Relaxed structures: InSe

The amount of Au in InSe was varied, by putting it in place of one In atom (site 2 of 2) in cells of 28, 16 and 8 atoms. In each cell the atoms and the lattice relaxed.

InSe (R3m), relaxed in LDA (SIESTA):
{"group": "R3m", "cell": {"a": 4.004, "c": 24.395}, "sites": [["In", "3a", 0, 0, 0.0021], ["In", "3a", 0, 0, 0.8895], ["Se", "3a", 0, 0, 0.5035], ["Se", "3a", 0, 0, 0.7213]]}

Au substituting for In (site 2 of 2) in InSe (R3m), 7.14% Au, relaxed in r2SCAN+rVV10 (our DFT code):
{"group": "R3", "cell": {"a": 10.718, "c": 24.769}, "sites": [["Au", "3a", 0, 0, 0.1172], ["In", "3a", 0, 0, 0.0093], ["In", "9b", 0.0434, 0.2306, 0.776], ["In", "9b", 0.047, 0.2307, 0.6641], ["In", "9b", 0.1409, 0.7055, 0.1099], ["In", "9b", 0.1419, 0.7048, 0.998], ["Se", "3a", 0, 0, 0.2771], ["Se", "3a", 0, 0, 0.4953], ["Se", "9b", 0.0477, 0.2327, 0.956], ["Se", "9b", 0.0496, 0.2442, 0.1517], ["Se", "9b", 0.1415, 0.7104, 0.495], ["Se", "9b", 0.1435, 0.7162, 0.278]]}

Au substituting for In (site 2 of 2) in InSe (R3m), 7.14% Au, relaxed in rVV10 (our DFT code):
{"group": "R3", "cell": {"a": 10.964, "c": 24.54}, "sites": [["Au", "3a", 0, 0, 0.117], ["In", "3a", 0, 0, 0.0063], ["In", "9b", 0.0438, 0.2348, 0.7778], ["In", "9b", 0.047, 0.2347, 0.6628], ["In", "9b", 0.1427, 0.7126, 0.1117], ["In", "9b", 0.1435, 0.711, 0.9965], ["Se", "3a", 0, 0, 0.2764], ["Se", "3a", 0, 0, 0.4964], ["Se", "9b", 0.0468, 0.2337, 0.9497], ["Se", "9b", 0.0475, 0.2415, 0.158], ["Se", "9b", 0.1405, 0.7102, 0.4962], ["Se", "9b", 0.1428, 0.7152, 0.277]]}

Au substituting for In (site 2 of 2) in InSe (R3m), 7.14% Au, relaxed in LDA (SIESTA):
{"group": "R3", "cell": {"a": 10.676, "c": 23.809}, "sites": [["Au", "3a", 0, 0, 0.1208], ["In", "3a", 0, 0, 0.0095], ["In", "9b", 0.0439, 0.2344, 0.7771], ["In", "9b", 0.0471, 0.2348, 0.6623], ["In", "9b", 0.1422, 0.7119, 0.111], ["In", "9b", 0.144, 0.7114, 0.996], ["Se", "3a", 0, 0, 0.2743], ["Se", "3a", 0, 0, 0.4973], ["Se", "9b", 0.0461, 0.2309, 0.949], ["Se", "9b", 0.0481, 0.2446, 0.1598], ["Se", "9b", 0.1407, 0.7101, 0.4972], ["Se", "9b", 0.1428, 0.7154, 0.2753]]}

Au substituting for In (site 2 of 2) in InSe (R3m), 12.5% Au, relaxed in r2SCAN+rVV10 (our DFT code):
{"group": "R3m", "cell": {"a": 8.173, "c": 24.109}, "sites": [["Au", "3a", 0, 0, 0.1162], ["In", "3a", 0, 0, 0.0055], ["In", "9b", 0.0043, 0.5021, 0.1111], ["In", "9b", 0.0089, 0.5045, 0.9967], ["Se", "3a", 0, 0, 0.275], ["Se", "3a", 0, 0, 0.4973], ["Se", "9b", 0.0005, 0.5003, 0.4883], ["Se", "9b", 0.1712, 0.3424, 0.6174]]}

Au substituting for In (site 2 of 2) in InSe (R3m), 12.5% Au, relaxed in rVV10 (our DFT code):
{"group": "R3m", "cell": {"a": 8.338, "c": 24.178}, "sites": [["Au", "3a", 0, 0, 0.8837], ["In", "3a", 0, 0, 0.9965], ["In", "9b", 0.1672, 0.3345, 0.2211], ["In", "9b", 0.1695, 0.3389, 0.3375], ["Se", "3a", 0, 0, 0.5018], ["Se", "3a", 0, 0, 0.7251], ["Se", "9b", 0.0005, 0.5003, 0.5085], ["Se", "9b", 0.0075, 0.5038, 0.719]]}

Au substituting for In (site 2 of 2) in InSe (R3m), 12.5% Au, relaxed in LDA (SIESTA):
{"group": "R3m", "cell": {"a": 8.121, "c": 23.412}, "sites": [["Au", "3a", 0, 0, 0.8797], ["In", "3a", 0, 0, 0.993], ["In", "9b", 0.1681, 0.3362, 0.2223], ["In", "9b", 0.1694, 0.3388, 0.3388], ["Se", "3a", 0, 0, 0.5007], ["Se", "3a", 0, 0, 0.7278], ["Se", "9b", 0.0116, 0.5058, 0.7201], ["Se", "9b", 0.169, 0.338, 0.8402]]}

Au substituting for In (site 2 of 2) in InSe (R3m), 25% Au, spin-polarized, relaxed in r2SCAN+rVV10 (our DFT code):
8
Lattice="-4.2088 0 0 -2.1044 3.6449 0 0 -2.4299 -16.0157" pbc="T T T"
Se -3.66 -0.318 -15.491
Se -3.66 -0.318 -11.566
In -1.555 -1.533 -10.413
In -3.66 2.112 -7.614
Se -3.66 -0.318 -6.445
Au -3.66 -0.318 -3.321
Se -1.555 0.897 -3.143
In -1.555 0.897 -0.583

Au substituting for In (site 2 of 2) in InSe (R3m), 25% Au, spin-polarized, relaxed in rVV10 (our DFT code):
8
Lattice="-4.2944 0 0 -2.1472 3.7191 0 0 -2.4794 -16.0463" pbc="T T T"
Se -3.734 -0.325 -15.384
Se -3.734 -0.325 -11.681
In -1.587 -1.564 -10.511
In -3.734 2.155 -7.651
Se -3.734 -0.325 -6.449
Au -3.734 -0.325 -3.474
Se -1.587 0.915 -3.091
In -1.587 0.915 -0.448

Au substituting for In (site 2 of 2) in InSe (R3m), 25% Au, spin-polarized, relaxed in LDA (SIESTA):
8
Lattice="-4.1902 0 0 -2.0951 3.6289 0 0 -2.4192 -15.7232" pbc="T T T"
Se -3.643 -0.317 -15.067
Se -3.643 -0.317 -11.411
In -1.548 -1.526 -10.249
In -3.643 2.103 -7.478
Se -3.643 -0.317 -6.282
Au -3.643 -0.317 -3.53
Se -1.548 0.893 -3.025
In -1.548 0.893 -0.464
